Relaxed structures: UNTe

In UNTe, every U atom was replaced by Ta, Pu or Am. Each began in the structure of UNTe, and the atoms and the lattice relaxed within its symmetry.

UNTe (P4/nmm), spin-polarized, unstable to distortion according to a learned potential, relaxed in rVV10 (VASP):
{"group": "P4/nmm", "origin": 2, "cell": {"a": 3.907, "c": 8.512}, "sites": [["N", "2a", 0.25, 0.75, 0], ["Te", "2c", 0.25, 0.25, 0.6559], ["U", "2c", 0.25, 0.25, 0.1386]]}

UNTe (P4/nmm), spin-polarized, unstable to distortion according to a learned potential, relaxed in LDA (our DFT code) (doubtful: it relaxed to a cell whose proportions differ from the given one's by over 8%):
{"group": "P4/nmm", "origin": 2, "cell": {"a": 3.853, "c": 7.356}, "sites": [["N", "2a", 0.25, 0.75, 0], ["Te", "2c", 0.25, 0.25, 0.6303], ["U", "2c", 0.25, 0.25, 0.1543]]}

UNTe (P4/nmm), spin-polarized, unstable to distortion according to a learned potential, relaxed in r2SCAN+D3(BJ) (our DFT code):
{"group": "P4/nmm", "origin": 2, "cell": {"a": 3.866, "c": 8.159}, "sites": [["N", "2a", 0.25, 0.75, 0], ["Te", "2c", 0.25, 0.25, 0.6493], ["U", "2c", 0.25, 0.25, 0.1433]]}

TaNTe (P4/nmm), relaxed in rVV10 (VASP):
{"group": "P4/nmm", "origin": 2, "cell": {"a": 3.605, "c": 9.068}, "sites": [["N", "2a", 0.25, 0.75, 0], ["Ta", "2c", 0.25, 0.25, 0.1211], ["Te", "2c", 0.25, 0.25, 0.6806]]}

TaNTe (P4/nmm), relaxed in LDA (our DFT code):
{"group": "P4/nmm", "origin": 2, "cell": {"a": 3.504, "c": 8.722}, "sites": [["N", "2a", 0.25, 0.75, 0], ["Ta", "2c", 0.25, 0.25, 0.1241], ["Te", "2c", 0.25, 0.25, 0.6776]]}

TaNTe (P4/nmm), relaxed in r2SCAN+D3(BJ) (our DFT code):
{"group": "P4/nmm", "origin": 2, "cell": {"a": 3.544, "c": 8.905}, "sites": [["N", "2a", 0.25, 0.75, 0], ["Ta", "2c", 0.25, 0.25, 0.1219], ["Te", "2c", 0.25, 0.25, 0.682]]}

PuNTe (P4/nmm), spin-polarized, relaxed in LDA (our DFT code):
{"group": "P4/nmm", "origin": 2, "cell": {"a": 3.83, "c": 7.335}, "sites": [["N", "2a", 0.25, 0.75, 0], ["Pu", "2c", 0.25, 0.25, 0.1497], ["Te", "2c", 0.25, 0.25, 0.6314]]}

PuNTe (P4/nmm), spin-polarized, relaxed in r2SCAN+D3(BJ) (our DFT code):
{"group": "P4/nmm", "origin": 2, "cell": {"a": 3.928, "c": 7.455}, "sites": [["N", "2a", 0.25, 0.75, 0], ["Pu", "2c", 0.25, 0.25, 0.1475], ["Te", "2c", 0.25, 0.25, 0.6346]]}

AmNTe (P4/nmm), spin-polarized, relaxed in LDA (our DFT code):
{"group": "P4/nmm", "origin": 2, "cell": {"a": 3.851, "c": 7.363}, "sites": [["Am", "2c", 0.25, 0.25, 0.1475], ["N", "2a", 0.25, 0.75, 0], ["Te", "2c", 0.25, 0.25, 0.6281]]}

AmNTe (P4/nmm), spin-polarized, relaxed in r2SCAN+D3(BJ) (our DFT code):
{"group": "P4/nmm", "origin": 2, "cell": {"a": 3.945, "c": 7.59}, "sites": [["Am", "2c", 0.25, 0.25, 0.1454], ["N", "2a", 0.25, 0.75, 0], ["Te", "2c", 0.25, 0.25, 0.6267]]}

TaNTe (P4/nmm), held on the lattice of UNTe, relaxed in rVV10 (VASP):
{"group": "P4/nmm", "origin": 2, "cell": {"a": 3.906, "c": 8.512}, "sites": [["N", "2a", 0.25, 0.75, 0], ["Ta", "2c", 0.25, 0.25, 0.1062], ["Te", "2c", 0.25, 0.25, 0.6787]]}

TaNTe (P4/nmm), held on the lattice of UNTe, relaxed in LDA (our DFT code) (doubtful: it relaxed to a cell whose proportions differ from the given one's by over 8%):
{"group": "P4/nmm", "origin": 2, "cell": {"a": 3.854, "c": 7.352}, "sites": [["N", "2a", 0.25, 0.75, 0], ["Ta", "2c", 0.25, 0.25, 0.1145], ["Te", "2c", 0.25, 0.25, 0.6564]]}

TaNTe (P4/nmm), held on the lattice of UNTe, relaxed in r2SCAN+D3(BJ) (our DFT code):
{"group": "P4/nmm", "origin": 2, "cell": {"a": 3.866, "c": 8.16}, "sites": [["N", "2a", 0.25, 0.75, 0], ["Ta", "2c", 0.25, 0.25, 0.108], ["Te", "2c", 0.25, 0.25, 0.6772]]}
